Relaxed structures: CoNiB

In CoNiB, one Ni atom in 8 was replaced by Fe, Zn or Ag. All runs used one cell of 24 atoms, in which the atoms and the lattice relaxed.

CoNiB (Ima2), spin-polarized, relaxed in r2SCAN:
{"group": "Ima2", "cell": {"a": 4.177, "b": 4.967, "c": 4.967}, "sites": [["B", "4a", 0, 0, 0.7494], ["Co", "4b", 0.25, 0.6705, 0.9164], ["Ni", "4b", 0.25, 0.1664, 0.0842]]}

Fe substituting for Ni in CoNiB (Ima2), 1 in 8, spin-polarized, relaxed in r2SCAN:
24
Lattice="-4.1777 -4.9791 -0.0155 -4.1777 4.9791 0.0155 4.1777 -0.0155 -4.9867" pbc="T T T"
Co -1.044 -1.653 -4.573
Co -3.14 1.639 -4.551
Co 1.051 1.639 -4.551
Co -1.044 3.331 -4.549
B -4.127 -0.048 -3.767
B 2.038 -0.048 -3.767
B -2.096 0.001 -3.731
B 0.007 0.001 -3.731
Fe -1.044 -3.308 -2.935
Ni -3.141 -1.673 -2.92
Ni -1.044 1.641 -2.901
Ni -3.125 3.306 -2.905
Co -3.109 -4.129 -2.102
Co -1.044 -0.886 -2.088
Co -5.222 -0.838 -2.087
Co -3.157 0.85 -2.086
B -4.17 -2.505 -1.26
B -2.128 -2.478 -1.203
B -4.138 2.501 -1.188
B -2.097 2.474 -1.244
Ni -3.139 -0.83 -0.435
Ni -5.222 0.83 -0.429
Ni -1.044 0.827 -0.402
Ni -3.128 4.149 -0.42

Fe substituting for Ni in CoNiB (Ima2), 1 in 8, spin-polarized, relaxed in PBEsol:
24
Lattice="-4.1708 -4.9236 -0.0109 -4.1708 4.9236 0.0109 4.1708 -0.0109 -4.9251" pbc="T T T"
Co -1.043 -1.637 -4.516
Co -3.131 1.615 -4.511
Co 1.046 1.615 -4.511
Co -1.043 3.274 -4.52
B -4.163 -0.028 -3.698
B -2.101 0.002 -3.674
B 0.015 0.002 -3.674
B 2.078 -0.028 -3.698
Fe -1.043 -3.264 -2.898
Ni -3.131 -1.652 -2.884
Ni -1.043 1.631 -2.868
Ni -3.125 3.272 -2.873
Co -3.104 -4.085 -2.069
Co -1.043 -0.856 -2.071
Co -5.213 -0.83 -2.063
Co -3.152 0.839 -2.058
B -4.157 -2.471 -1.23
B -2.112 -2.455 -1.201
B -4.144 2.468 -1.19
B -2.1 2.453 -1.219
Ni -7.293 -0.816 -0.419
Ni -3.134 -0.816 -0.419
Ni -5.213 0.818 -0.421
Ni -1.043 0.819 -0.417
